Relaxed structures: PbSn4Se5

The amount of Cl in PbSn4Se5 was varied, by putting it in place of one Se atom (next to 4 Pb and 2 Sn) in cells of 20 and 10 atoms. In each cell the atoms and the lattice relaxed.

Cl substituting for Se (next to 4 Pb and 2 Sn) in PbSn4Se5 (I4/mmm), 10% Cl, relaxed in r2SCAN (VASP) (doubtful: the k-mesh, or the interpolation on it, may be too coarse):
20
Lattice="-4.33 4.33 0 -4.2278 -4.2278 0 2.1139 2.1139 15.2692" pbc="T T T"
Cl -2.114 -2.114 0
Pb 0 0 0
Pb -4.279 0.051 0
Se -2.165 2.165 0
Se 0 0 3.107
Se -4.279 0.051 3.116
Sn -2.165 2.165 3.109
Sn -2.114 -2.114 3.285
Sn 0 0 6.045
Se -2.114 -2.114 6.086
Sn -4.279 0.051 6.122
Se -2.165 2.165 6.103
Sn -2.165 2.165 9.147
Sn -2.114 -2.114 9.224
Se 0 0 9.183
Se -4.279 0.051 9.166
Sn 0 0 11.985
Se -2.114 -2.114 12.162
Sn -4.279 0.051 12.16
Se -2.165 2.165 12.154

Cl substituting for Se (next to 4 Pb and 2 Sn) in PbSn4Se5 (I4/mmm), 10% Cl, relaxed in PBEsol (VASP) (doubtful: the k-mesh, or the interpolation on it, may be too coarse):
20
Lattice="-4.2792 4.2792 0 -4.1769 -4.1769 0 2.0885 2.0885 15.0733" pbc="T T T"
Cl -2.088 -2.088 0
Pb 0 0 0
Pb -4.228 0.051 0
Se -2.14 2.14 0
Se 0 0 3.048
Se -4.228 0.051 3.068
Sn -2.14 2.14 3.056
Sn -2.088 -2.088 3.221
Se -2.088 -2.088 6.036
Sn 0 0 5.991
Se -2.14 2.14 6.03
Sn -4.228 0.051 6.052
Se 0 0 9.037
Se -4.228 0.051 9.043
Sn -2.14 2.14 9.021
Sn -2.088 -2.088 9.083
Sn 0 0 11.853
Se -2.088 -2.088 12.025
Sn -4.228 0.051 12.017
Se -2.14 2.14 12.005

Cl substituting for Se (next to 4 Pb and 2 Sn) in PbSn4Se5 (I4/mmm), 10% Cl, relaxed in LDA (CP2K) (doubtful: the k-mesh, or the interpolation on it, may be too coarse):
20
Lattice="-4.2356 4.2356 0 -4.1344 -4.1344 0 2.0672 2.0672 14.9154" pbc="T T T"
Cl -2.067 -2.067 0
Pb 0 0 0
Pb -4.185 0.051 0
Se -2.118 2.118 0
Se 0 0 3.001
Se -4.185 0.051 3.024
Sn -2.118 2.118 3.006
Sn -2.067 -2.067 3.159
Sn 0 0 5.927
Se -2.067 -2.067 5.966
Sn -4.185 0.051 5.99
Se -2.118 2.118 5.966
Se 0 0 8.949
Se -4.185 0.051 8.949
Sn -2.118 2.118 8.925
Sn -2.067 -2.067 8.989
Sn 0 0 11.756
Se -2.067 -2.067 11.914
Sn -4.185 0.051 11.909
Se -2.118 2.118 11.892

Cl substituting for Se (next to 4 Pb and 2 Sn) in PbSn4Se5 (I4/mmm), 20% Cl, relaxed in r2SCAN (VASP):
10
Lattice="0 -4.2953 0 -4.2953 0 0 2.1477 -2.1477 -15.2676" pbc="T T T"
Se -2.148 -2.148 -12.147
Sn 0 -4.295 -12.013
Se 0 -4.295 -9.163
Sn -2.148 -2.148 -9.185
Sn 0 -4.295 -6.083
Se -2.148 -2.148 -6.105
Sn -2.148 -2.148 -3.255
Se 0 -4.295 -3.121
Cl -2.148 -2.148 0
Pb 0 0 0

Cl substituting for Se (next to 4 Pb and 2 Sn) in PbSn4Se5 (I4/mmm), 20% Cl, relaxed in PBEsol (VASP):
10
Lattice="0 -4.238 0 -4.238 0 0 2.119 -2.119 -15.0703" pbc="T T T"
Se -2.119 -2.119 -12.01
Sn 0 -4.238 -11.888
Sn -2.119 -2.119 -9.052
Se 0 -4.238 -9.023
Sn 0 -4.238 -6.019
Se -2.119 -2.119 -6.047
Sn -2.119 -2.119 -3.183
Se 0 -4.238 -3.061
Cl -2.119 -2.119 0
Pb 0 0 0

Cl substituting for Se (next to 4 Pb and 2 Sn) in PbSn4Se5 (I4/mmm), 20% Cl, relaxed in LDA (CP2K):
10
Lattice="0 -4.1967 0 -4.1967 0 0 2.0983 -2.0983 -14.8967" pbc="T T T"
Se -2.098 -2.098 -11.884
Sn 0 -4.197 -11.781
Sn -2.098 -2.098 -8.951
Se 0 -4.197 -8.928
Se -2.098 -2.098 -5.969
Sn 0 -4.197 -5.946
Sn -2.098 -2.098 -3.116
Se 0 -4.197 -3.013
Cl -2.098 -2.098 0
Pb 0 0 0
